Relaxed structures: InGa3N4

In InGa3N4, every In atom was replaced by Al or Y. Each began in the structure of InGa3N4, and the atoms and the lattice relaxed within its symmetry.

InGa3N4 (Pm), relaxed in RPBE (SIESTA):
{"group": "Pm", "cell": {"a": 5.439, "b": 3.339, "c": 5.817, "beta": 90.06}, "sites": [["Ga", "1a", 0.0034, 0, 0.6661], ["Ga", "1a", 0.4986, 0, 0.3398], ["Ga", "1b", 0.5008, 0.5, 0.8274], ["In", "1b", 0.0004, 0.5, 0.1649], ["N", "1a", 0.1375, 0, 0.3558], ["N", "1a", 0.6308, 0, 0.6678], ["N", "1b", 0.1322, 0.5, 0.8131], ["N", "1b", 0.5963, 0.5, 0.165]]}

AlGa3N4 (Pm), relaxed in PBE (VASP):
{"group": "Pm", "cell": {"a": 5.194, "b": 3.195, "c": 5.532, "beta": 90.04}, "sites": [["Al", "1b", 0.0021, 0.5, 0.1673], ["Ga", "1a", 0.0013, 0, 0.6662], ["Ga", "1a", 0.5008, 0, 0.3313], ["Ga", "1b", 0.5007, 0.5, 0.8352], ["N", "1a", 0.1184, 0, 0.3251], ["N", "1a", 0.6217, 0, 0.6662], ["N", "1b", 0.1208, 0.5, 0.8413], ["N", "1b", 0.6342, 0.5, 0.1673]]}

AlGa3N4 (Pm), relaxed in RPBE (SIESTA):
{"group": "Pm", "cell": {"a": 5.239, "b": 3.22, "c": 5.58, "beta": 90.05}, "sites": [["Al", "1b", 0.0019, 0.5, 0.1671], ["Ga", "1a", 0.0012, 0, 0.6663], ["Ga", "1a", 0.5009, 0, 0.331], ["Ga", "1b", 0.5007, 0.5, 0.8356], ["N", "1a", 0.1178, 0, 0.324], ["N", "1a", 0.6214, 0, 0.6661], ["N", "1b", 0.1205, 0.5, 0.8425], ["N", "1b", 0.6356, 0.5, 0.1673]]}

YGa3N4 (Pm), relaxed in PBE (VASP):
{"group": "Pm", "cell": {"a": 5.361, "b": 3.366, "c": 5.9, "beta": 90.62}, "sites": [["Ga", "1a", 0.0089, 0, 0.6655], ["Ga", "1a", 0.4968, 0, 0.3432], ["Ga", "1b", 0.5008, 0.5, 0.823], ["N", "1a", 0.1365, 0, 0.3641], ["N", "1a", 0.6333, 0, 0.6689], ["N", "1b", 0.1348, 0.5, 0.8053], ["N", "1b", 0.5804, 0.5, 0.1649], ["Y", "1b", 0.0086, 0.5, 0.1651]]}

YGa3N4 (Pm), relaxed in RPBE (SIESTA):
{"group": "Pm", "cell": {"a": 5.414, "b": 3.407, "c": 5.965, "beta": 90.56}, "sites": [["Ga", "1a", 0.0095, 0, 0.6649], ["Ga", "1a", 0.4967, 0, 0.3436], ["Ga", "1b", 0.5005, 0.5, 0.8228], ["N", "1a", 0.1351, 0, 0.362], ["N", "1a", 0.6329, 0, 0.6688], ["N", "1b", 0.1337, 0.5, 0.8071], ["N", "1b", 0.5829, 0.5, 0.1652], ["Y", "1b", 0.0086, 0.5, 0.1657]]}

YGa3N4 (Pm), held on the lattice of InGa3N4, relaxed in PBE (VASP):
{"group": "Pm", "cell": {"a": 5.384, "b": 3.301, "c": 5.754, "beta": 90.09}, "sites": [["Ga", "1a", 0.0074, 0, 0.6673], ["Ga", "1a", 0.4956, 0, 0.3423], ["Ga", "1b", 0.5002, 0.5, 0.8236], ["N", "1a", 0.1403, 0, 0.3632], ["N", "1a", 0.6354, 0, 0.6684], ["N", "1b", 0.138, 0.5, 0.8054], ["N", "1b", 0.5809, 0.5, 0.1641], ["Y", "1b", 0.0021, 0.5, 0.1659]]}

YGa3N4 (Pm), held on the lattice of InGa3N4, relaxed in RPBE (SIESTA):
{"group": "Pm", "cell": {"a": 5.439, "b": 3.338, "c": 5.817, "beta": 90.07}, "sites": [["Ga", "1a", 0.0079, 0, 0.6667], ["Ga", "1a", 0.4953, 0, 0.3425], ["Ga", "1b", 0.5001, 0.5, 0.8235], ["N", "1a", 0.1389, 0, 0.3612], ["N", "1a", 0.635, 0, 0.6683], ["N", "1b", 0.137, 0.5, 0.8073], ["N", "1b", 0.5835, 0.5, 0.1643], ["Y", "1b", 0.0023, 0.5, 0.1664]]}
